Relaxed structures: KZrTe2

In KZrTe2, a fraction x of the Zr atoms was replaced by Hf. Every composition used one cell of 12 atoms with 3 of these sites, and the atoms and the lattice relaxed.

K3HfZr2Te6 (Cm), relaxed in PBEsol (doubtful: it relaxed to a cell whose proportions differ from the given one's by over 8%):
{"group": "Cm", "cell": {"a": 7.022, "b": 12.161, "c": 8.769, "beta": 105.48}, "sites": [["Hf", "2a", 0.0012, 0.5, 0.5045], ["K", "2a", 0.3313, 0, 0.9982], ["K", "4b", 0.3342, 0.3326, 0.0008], ["Te", "2a", 0.1026, 0, 0.2994], ["Te", "2a", 0.3994, 0.5, 0.709], ["Te", "4b", 0.0985, 0.3349, 0.2996], ["Te", "4b", 0.4048, 0.1653, 0.709], ["Zr", "4b", 0.0018, 0.1665, 0.5049]]}

K3HfZr2Te6 (Cm), relaxed in HSE06:
{"group": "Cm", "cell": {"a": 7.128, "b": 12.346, "c": 8.824, "beta": 105.62}, "sites": [["Hf", "2a", 0.1655, 0, 0.4956], ["K", "2a", 0.3352, 0, 0.0018], ["K", "4b", 0.3325, 0.3327, 0.9993], ["Te", "2a", 0.0634, 0.5, 0.6983], ["Te", "2a", 0.2678, 0.5, 0.2933], ["Te", "4b", 0.0673, 0.1652, 0.6981], ["Te", "4b", 0.2627, 0.1653, 0.2933], ["Zr", "4b", 0.1649, 0.3334, 0.4951]]}

K3Hf2ZrTe6 (Cm), relaxed in PBEsol (doubtful: it relaxed to a cell whose proportions differ from the given one's by over 8%):
{"group": "Cm", "cell": {"a": 7.019, "b": 12.155, "c": 8.752, "beta": 105.5}, "sites": [["Hf", "4b", 0.3346, 0.1668, 0.5046], ["K", "2a", 0.1686, 0.5, 0.0017], ["K", "4b", 0.1656, 0.1659, 0.9991], ["Te", "2a", 0.2397, 0, 0.7081], ["Te", "2a", 0.4307, 0, 0.3007], ["Te", "4b", 0.2342, 0.3319, 0.708], ["Te", "4b", 0.4349, 0.3317, 0.3004], ["Zr", "2a", 0.3355, 0.5, 0.505]]}

K3Hf2ZrTe6 (Cm), relaxed in HSE06:
{"group": "Cm", "cell": {"a": 7.126, "b": 12.343, "c": 8.808, "beta": 105.64}, "sites": [["Hf", "4b", 0.3347, 0.1667, 0.5046], ["K", "2a", 0.1685, 0.5, 0.0017], ["K", "4b", 0.1656, 0.166, 0.999], ["Te", "2a", 0.2388, 0, 0.7059], ["Te", "2a", 0.4315, 0, 0.3029], ["Te", "4b", 0.2335, 0.332, 0.7058], ["Te", "4b", 0.4356, 0.3318, 0.3027], ["Zr", "2a", 0.3355, 0.5, 0.505]]}
